Relaxed structures: ZrTiO4

One point defect at a time was put into ZrTiO4: O vacancy (next to 2 Zr); O vacancy (next to 2 Ti and 1 Zr); Ti vacancy. The perfect cell has 24 atoms. Its lattice was held, and the atoms relaxed.

A neutral O vacancy (next to 2 Zr) in ZrTiO4 (Pmc21), 24-atom cell, relaxed in PBEsol (GPAW):
23
Lattice="-3.8548 0 -6.1301 3.8548 0 -6.1301 0 -9.3438 0" pbc="T T T"
O 0.009 -6.404 -12.03
O -0.048 -0.006 -10.753
Ti 0.011 -0.983 -9.209
Zr -1.927 -3.546 -9.136
O 0.023 -2.964 -9.142
O 1.927 -4.861 -7.846
O 0.003 -0.014 -7.687
O -1.927 -4.609 -7.481
O 1.927 -7.923 -6.245
Ti -3.848 -8.378 -6.133
Ti -0.007 -8.378 -6.133
O -1.927 -7.941 -6.144
Zr 1.927 -5.817 -6.146
Zr -1.927 -5.783 -5.977
O -0.009 -6.404 -5.9
O 1.927 -4.62 -4.608
O 0.048 -0.006 -4.623
Zr -1.927 -3.592 -3.162
O -1.927 -1.422 -3.201
O 1.927 -1.437 -3.091
Ti -0.011 -0.983 -3.079
O -0.023 -2.964 -3.012
O -0.003 -0.014 -1.557

A neutral O vacancy (next to 2 Ti and 1 Zr) in ZrTiO4 (Pmc21), 24-atom cell, relaxed in PBEsol (GPAW):
23
Lattice="-3.8548 0 -6.1301 3.8548 0 -6.1301 0 -9.3438 0" pbc="T T T"
Ti 0.011 -8.392 -12.21
O 0.009 -6.425 -12.039
O 0.205 -0.008 -10.705
Ti -0.031 -0.945 -9.153
O 0.034 -2.894 -9.006
O -1.927 -4.863 -7.864
O 1.927 -4.928 -7.817
O 0.149 -0.04 -7.615
O -1.927 -7.954 -6.328
Zr -1.927 -5.817 -6.196
Ti -0.011 -8.392 -6.08
Zr 1.927 -5.835 -6.123
O 1.927 -7.976 -6.041
O -0.009 -6.425 -5.909
O -1.927 -4.451 -4.79
O 1.927 -4.417 -4.779
O -0.205 -0.008 -4.575
O 1.927 -1.362 -3.166
Zr -1.927 -3.562 -3.09
Zr 1.927 -3.482 -3.113
Ti 0.031 -0.945 -3.023
O -0.034 -2.894 -2.876
O -0.149 -0.04 -1.485

A neutral Ti vacancy in ZrTiO4 (Pmc21), 24-atom cell, spin-polarized, relaxed in PBEsol (GPAW):
23
Lattice="-3.8548 0 -6.1301 3.8548 0 -6.1301 0 -9.3438 0" pbc="T T T"
Ti -0.054 -8.498 -12.136
O -0.649 -9.09 -10.483
O 0.082 -3.003 -9.16
O 1.98 -4.866 -7.987
O -1.982 -4.771 -7.992
O 0.346 -0.292 -6.594
Zr -2.026 -5.836 -6.399
Zr 1.884 -5.82 -6.355
O -0.069 -6.446 -6.296
O 1.858 -8.054 -5.904
O -2.034 -8.053 -5.817
Ti -0.156 -8.258 -5.588
O -2.014 -4.612 -4.932
O 1.977 -4.519 -4.942
O 0.011 -8.499 -3.791
O -1.32 -1.58 -3.804
O 1.743 -1.373 -3.651
Zr -1.944 -3.524 -3.311
Zr 2.068 -3.431 -3.322
Ti 0.131 -0.777 -2.989
O 0.055 -2.934 -2.791
O 0.004 -0.359 -1.183
O -0.08 -6.583 -0.321
